Relaxed structures: AgCuAsO4

In AgCuAsO4, a fraction x of the Cu atoms was replaced by Fe. Every composition used one cell of 14 atoms with 2 of these sites, and the atoms and the lattice relaxed.

AgCuAsO4 (I-4), spin-polarized, relaxed in PBEsol:
{"group": "I-4", "cell": {"a": 5.631, "c": 5.837}, "sites": [["Ag", "2a", 0, 0, 0], ["As", "2d", 0, 0.5, 0.75], ["Cu", "2b", 0, 0, 0.5], ["O", "8g", 0.1525, 0.2992, 0.5853]]}

AgCuAsO4 (I-4), spin-polarized, relaxed in HSE06 (doubtful: it relaxed to a cell whose proportions differ from the given one's by over 8%):
{"group": "I-4", "cell": {"a": 5.589, "c": 6.489}, "sites": [["Ag", "2a", 0, 0, 0], ["As", "2d", 0, 0.5, 0.75], ["Cu", "2b", 0, 0, 0.5], ["O", "8g", 0.1429, 0.2941, 0.6043]]}

Ag2FeCuAs2O8 (P-4), spin-polarized, relaxed in PBEsol:
{"group": "P-4", "cell": {"a": 5.658, "c": 6.003}, "sites": [["Ag", "1a", 0, 0, 0], ["Ag", "1d", 0.5, 0.5, 0.5], ["As", "2g", 0, 0.5, 0.7578], ["Cu", "1c", 0.5, 0.5, 0], ["Fe", "1b", 0, 0, 0.5], ["O", "4h", 0.1444, 0.2971, 0.5929], ["O", "4h", 0.2028, 0.6532, 0.9096]]}

Ag2FeCuAs2O8 (P-4), spin-polarized, relaxed in HSE06 (doubtful: it relaxed to a cell whose proportions differ from the given one's by over 8%):
{"group": "P-4", "cell": {"a": 5.586, "c": 6.731}, "sites": [["Ag", "1a", 0, 0, 0], ["Ag", "1d", 0.5, 0.5, 0.5], ["As", "2g", 0, 0.5, 0.7613], ["Cu", "1c", 0.5, 0.5, 0], ["Fe", "1b", 0, 0, 0.5], ["O", "4h", 0.1428, 0.2967, 0.6185], ["O", "4h", 0.2062, 0.6443, 0.9004]]}

AgFeAsO4 (I-4), spin-polarized, relaxed in r2SCAN:
{"group": "I-4", "cell": {"a": 5.741, "c": 6.087}, "sites": [["Ag", "2a", 0, 0, 0], ["As", "2d", 0, 0.5, 0.75], ["Fe", "2b", 0, 0, 0.5], ["O", "8g", 0.1396, 0.2998, 0.5933]]}

AgFeAsO4 (I-4), spin-polarized, relaxed in PBEsol:
{"group": "I-4", "cell": {"a": 5.729, "c": 5.929}, "sites": [["Ag", "2a", 0, 0, 0], ["As", "2d", 0, 0.5, 0.75], ["Fe", "2b", 0, 0, 0.5], ["O", "8g", 0.1416, 0.2976, 0.5879]]}
